Relaxed structures: BaSrTi2O6

In BaSrTi2O6, every Ti atom was replaced by Nb or Ru. Each began in the structure of BaSrTi2O6, and the atoms and the lattice relaxed within its symmetry.

BaSrTi2O6 (Imm2), relaxed in r2SCAN (VASP):
{"group": "Imm2", "cell": {"a": 5.614, "b": 7.898, "c": 5.626}, "sites": [["Ba", "2b", 0, 0.5, 0.9948], ["O", "2a", 0, 0, 0.5079], ["O", "2b", 0, 0.5, 0.5043], ["O", "8e", 0.2481, 0.2503, 0.2568], ["Sr", "2a", 0, 0, 0.9891], ["Ti", "4d", 0, 0.25, 0.4855]]}

BaSrNb2O6 (Fm-3m), relaxed in r2SCAN (VASP):
{"group": "Fm-3m", "cell": {"a": 8.139}, "sites": [["Ba", "4a", 0, 0, 0], ["Nb", "8c", 0.25, 0.25, 0.25], ["O", "24d", 0, 0.25, 0.25], ["Sr", "4b", 0, 0, 0.5]]}

BaSrNb2O6 (Imm2), held on the lattice of BaSrTi2O6, relaxed in r2SCAN (VASP):
{"group": "Imm2", "cell": {"a": 5.615, "b": 7.897, "c": 5.627}, "sites": [["Ba", "2b", 0, 0.5, 0.9995], ["Nb", "4d", 0, 0.25, 0.4994], ["O", "2a", 0, 0, 0.5016], ["O", "2b", 0, 0.5, 0.498], ["O", "8e", 0.2498, 0.2491, 0.2493], ["Sr", "2a", 0, 0, 0.9994]]}

BaSrNb2O6 (Imm2), held on the lattice of BaSrTi2O6, relaxed in PBEsol (VASP):
{"group": "Imm2", "cell": {"a": 5.581, "b": 7.855, "c": 5.593}, "sites": [["Ba", "2b", 0, 0.5, 0.9995], ["Nb", "4d", 0, 0.25, 0.4994], ["O", "2a", 0, 0, 0.5022], ["O", "2b", 0, 0.5, 0.4976], ["O", "8e", 0.2498, 0.2489, 0.2492], ["Sr", "2a", 0, 0, 0.9994]]}
